Crystal record: RhBi4 (P4/nbm)

The starting structure is a calculated one from the Alexandria database (agm005544631).

Method
The geometry is from r2SCAN (our DFT code, 500 eV cutoff) under symmetry constraints. Single-point runs followed with the hybrid HSE06 (our DFT code). Values from PBEsol (our DFT code) and the machine-learned potential MACE-MPA-0 follow a separate relaxation.

Computing times, on virtual CPUs of a shared AMD EPYC server
Method | k-points | One run
r2SCAN (our DFT code) | 5×5×6 | 66 s on 1 CPU
r2SCAN (VASP) | 5×5×6 | not given
PBEsol (our DFT code) | 5×5×6 | 85 s on 1 CPU
r2SCAN+SOC (our DFT code) | 5×5×6 | 64 s on 4 CPUs
HSE06 (our DFT code) | 5×5×6 | 71 s on 8 CPUs
HSE12s (our DFT code) | 5×5×6 | 54 s on 8 CPUs
MACE-MPA-0 | n/a | under 1 s on 1 CPU
One run is the wall time to compute the 10-atom cell from scratch, at fixed geometry with those k-points, plus any analysis of its bands, orbitals and charges, which differs between methods.

HSE06 tends to make a metal's bands too wide and its moments too large, so a GGA is often nearer to measurement. The density of states is a broadened average over interpolated bands, and can be 20% or more from the value at the Fermi level itself.

Structure
The crystal is tetragonal (P4/nbm). Its primitive cell in fractional coordinates:
a, b, c = 6.678, 6.678, 6.153 Å; α, β, γ = 90°, 90°, 90°
Rh 0 0 0
Rh 0.5 0.5 0
Bi 0.8227 0.6773 0.2466
Bi 0.6773 0.8227 0.7534
Bi 0.3227 0.8227 0.2466
Bi 0.1773 0.6773 0.7534
Bi 0.1773 0.3227 0.2466
Bi 0.3227 0.1773 0.7534
Bi 0.6773 0.1773 0.2466
Bi 0.8227 0.3227 0.7534

Stability
At 0 K, PBEsol finds no imaginary vibration at the zone centre.

Properties
Property | r2SCAN | HSE06 | PBEsol | MACE-MPA-0
Formation energy (eV/atom) | −0.061 | n/a | −0.132 | −0.140
Volume per atom (Å³) | 27.44 | n/a | 26.53 | 28.13
Bulk modulus (GPa) | n/a | n/a | 70 | 56
Density of states at E_F (states/eV per atom) | 0.53 | 0.47 | 0.54 | n/a
Shear modulus (GPa) | n/a | n/a | 19 | 15
Debye temperature from elasticity (K) | n/a | n/a | 144 | 127
Highest phonon at Γ (cm⁻¹) | n/a | n/a | 136 | 117

It has no band gap in r2SCAN. It has none in HSE06 or HSE12s either.

Experiment
A sample of this composition has been made, with a cell that fits Ia-3d (Kainzbauer et al., 2017).